Relaxed structures: HfZrTi4N6

In HfZrTi4N6, every Ti atom was replaced by Si or Cr. Each began in the structure of HfZrTi4N6, and the atoms and the lattice relaxed within its symmetry.

HfZrCr4N6 (P3m1), held on the lattice of HfZrTi4N6, relaxed in PBEsol (Quantum ESPRESSO) (doubtful):
{"group": "P3m1", "cell": {"a": 3.058, "c": 14.932}, "sites": [["Cr", "1a", 0, 0, 0.0031], ["Cr", "1a", 0, 0, 0.4936], ["Cr", "1b", "1/3", "2/3", 0.1331], ["Cr", "1c", "2/3", "1/3", 0.8301], ["Hf", "1c", "2/3", "1/3", 0.3288], ["N", "1a", 0, 0, 0.2458], ["N", "1a", 0, 0, 0.7695], ["N", "1b", "1/3", "2/3", 0.4208], ["N", "1b", "1/3", "2/3", 0.9335], ["N", "1c", "2/3", "1/3", 0.0905], ["N", "1c", "2/3", "1/3", 0.5793], ["Zr", "1b", "1/3", "2/3", 0.672]]}
